Monoclinic Cr2Ge4SeTe5 from first principles

Cr2Ge4SeTe5 was derived from Sn2Ge4SeTe5 (C2/m; itself made from GeTe by substitution) by replacing Sn by Cr.

Method
PBEsol: plane-wave DFT (GPAW), gave the structure
SevenNet-0: machine-learned potential, relaxed for itself

Computing times, on virtual CPUs of a shared Intel Xeon server
Method | k-points | One run
PBEsol (GPAW) | 8×8×3 | 6 min on 8 CPUs
r2SCAN (VASP) | 8×8×3 | not given
HSE06 (VASP) | 4×4×2 | not given
SevenNet-0 | n/a | under 1 s on 1 CPU
PBEsol+DMFT (w2dynamics) | 10×10×10 | not given
One run is the wall time to compute the 12-atom cell from scratch, at fixed geometry with those k-points, plus any analysis of its bands, orbitals and charges, which differs between methods. DMFT's k-points and times are for primitive cells, which can have fewer atoms, and one run covers its bands and all the iterations of its loop.

The density of states is a broadened average over interpolated bands, and can be 20% or more from the value at the Fermi level itself. Bulk Cr2Ge4SeTe5 was computed with parallel spins. At its relaxed geometry under PBEsol, one antiparallel start ends about 95 meV per magnetic atom higher, and no other order was tried.

Structure
Monoclinic, C2/m (No. 12), with a = 13.452 Å, b = 4.060 Å, c = 11.435 Å, β = 115.5°
Ge 4i (0.0100, 0, 0.2611), 4i (0.6687, 0, 0.0850)
Se 2c (0, 0, 1/2)
Cr 4i (0.3517, 0, 0.4286)
Te 4i (0.3111, 0, 0.6500), 2a (0, 0, 0), 4i (0.3418, 0, 0.1797)

Properties
Property | Method and value
Formation energy (eV/atom) | PBEsol gives −0.041, SevenNet-0 gives −0.108
Spin moment per atom (μB) | PBEsol gives 0.67
Volume per atom (Å³) | PBEsol gives 23.48, SevenNet-0 gives 25.28
Bulk modulus (GPa) | SevenNet-0 gives 46
Density of states within 0.4 eV of E_F (states/eV per atom) | PBEsol gives 0.32

It has no band gap in PBEsol. Dynamical mean-field theory (PBEsol+DMFT in w2dynamics; U = 4.5 eV and J = 0.7 eV on Cr d; a static U of 3 eV on Se p and 2 eV on Te p) describes the paramagnet at 600 K. Such results depend on U and J, and some true Mott insulators stay metals. The paramagnet is a bad metal, in which d electrons of Cr scatter too strongly to form quasiparticles, so it has no mass enhancement. It has unscreened d moments of up to 4.2 μB.

Stability
At 0 K, SevenNet-0 finds it unstable, with imaginary vibration at the zone centre (down to 30i cm⁻¹).